Relaxed structures: Fe2Co2Ni

Biaxial strain was applied to Fe2Co2Ni in the (0001) plane. Positive strain is tensile. The atoms and the rest of the lattice relaxed, so that the only stress is the imposed one.

Fe2Co2Ni (R3m), -1.5% biaxial strain in the (0001) plane, spin-polarized, relaxed in PBE:
{"group": "R3m", "cell": {"a": 2.471, "c": 31.297}, "sites": [["Co", "3a", 0, 0, 0.6021], ["Co", "3a", 0, 0, 0.9993], ["Fe", "3a", 0, 0, 0.2013], ["Fe", "3a", 0, 0, 0.7984], ["Ni", "3a", 0, 0, 0.399]]}

Fe2Co2Ni (R3m), -3% biaxial strain in the (0001) plane, spin-polarized, relaxed in PBE:
{"group": "R3m", "cell": {"a": 2.434, "c": 31.535}, "sites": [["Co", "3a", 0, 0, 0.602], ["Co", "3a", 0, 0, 0.9993], ["Fe", "3a", 0, 0, 0.2013], ["Fe", "3a", 0, 0, 0.7985], ["Ni", "3a", 0, 0, 0.399]]}

Fe2Co2Ni (R3m), -4.5% biaxial strain in the (0001) plane, spin-polarized, relaxed in PBE:
{"group": "R3m", "cell": {"a": 2.396, "c": 31.701}, "sites": [["Co", "3a", 0, 0, 0.0006], ["Co", "3a", 0, 0, 0.3983], ["Fe", "3a", 0, 0, 0.2013], ["Fe", "3a", 0, 0, 0.7988], ["Ni", "3a", 0, 0, 0.601]]}

Fe2Co2Ni (R3m), -4.5% biaxial strain in the (0001) plane, other dimensions held, spin-polarized, relaxed in PBE:
{"group": "R3m", "cell": {"a": 2.396, "c": 31.037}, "sites": [["Co", "3a", 0, 0, 0.0005], ["Co", "3a", 0, 0, 0.3988], ["Fe", "3a", 0, 0, 0.201], ["Fe", "3a", 0, 0, 0.7989], ["Ni", "3a", 0, 0, 0.6008]]}
